Crystal record: Zr2PdAuGa2 (P-6m2)

This crystal was derived from ZrCuGa (P63/mmc) by replacing Cu by Pd, then making a 1 + 1 superlattice of Pd and Au (0001) planes.

Structure relaxed by r2SCAN in our DFT code. Relaxed separately: the hybrid HSE06 (our DFT code) and PBEsol (our DFT code).

Computing times, on virtual CPUs of a shared AMD EPYC server
Method | k-points | One run
r2SCAN (our DFT code) | 11×11×7 | 75 s on 1 CPU
r2SCAN (VASP) | 11×11×7 | not given
PBEsol (our DFT code) | 11×11×7 | 41 s on 1 CPU
LAK (VASP) | 11×11×7 | not given
mBEEF (VASP) | 11×11×7 | not given
HSE06 (our DFT code) | 10×10×7 | 67 s on 8 CPUs
PBEsol+DMFT (w2dynamics) | 8×8×6 | not given
One run is the wall time to compute the 6-atom cell from scratch, at fixed geometry with those k-points, plus any analysis of its bands, orbitals and charges, which differs between methods. DMFT's k-points and times are for primitive cells, which can have fewer atoms, and one run covers its bands and all the iterations of its loop.

HSE06 tends to make a metal's bands too wide and its moments too large, so a GGA is often nearer to measurement. The density of states is a broadened average over interpolated bands, and can be 20% or more from the value at the Fermi level itself.

The crystal is hexagonal (P-6m2). Its primitive cell in JSON:
{"lattice_angstrom": [[4.4835, 0.0, 0.0], [-2.2418, 3.8828, 0.0], [0.0, 0.0, 6.0712]], "species": ["Au", "Pd", "Ga", "Ga", "Zr", "Zr"], "fractional": [[0.6667, 0.3333, 0.25], [0.3333, 0.6667, 0.75], [0.6667, 0.3333, 0.75], [0.3333, 0.6667, 0.25], [0.0, 0.0, 0.9936], [0.0, 0.0, 0.5064]]}

Property | Method and value
Formation energy (eV/atom) | r2SCAN gives −0.698, HSE06 gives −0.735, PBEsol gives −0.707
Volume per atom (Å³) | r2SCAN gives 17.62, HSE06 gives 17.61, PBEsol gives 17.17
Bulk modulus (GPa) | r2SCAN gives 136, HSE06 gives 135, PBEsol gives 142
Density of states within 0.4 eV of E_F (states/eV per atom) | r2SCAN gives 0.62, HSE06 gives 0.53, PBEsol gives 0.62
Shear modulus (GPa) | r2SCAN gives 58, HSE06 gives 59, PBEsol gives 62

It has no band gap in r2SCAN. It has none in HSE06 either. Dynamical mean-field theory (PBEsol+DMFT in w2dynamics; U = 5.1 eV and J = 0.7 eV on Pd d) describes the paramagnet at 600 K. Such results depend on U and J. The paramagnet is a Fermi liquid. It has a mass enhancement of 1.0 and no large unscreened d moment.

At 0 K, PBEsol finds no imaginary vibration at the zone centre, though the machine-learned potential PET-OMAD-S finds it unstable, with imaginary vibration at the zone centre (down to 26i cm⁻¹).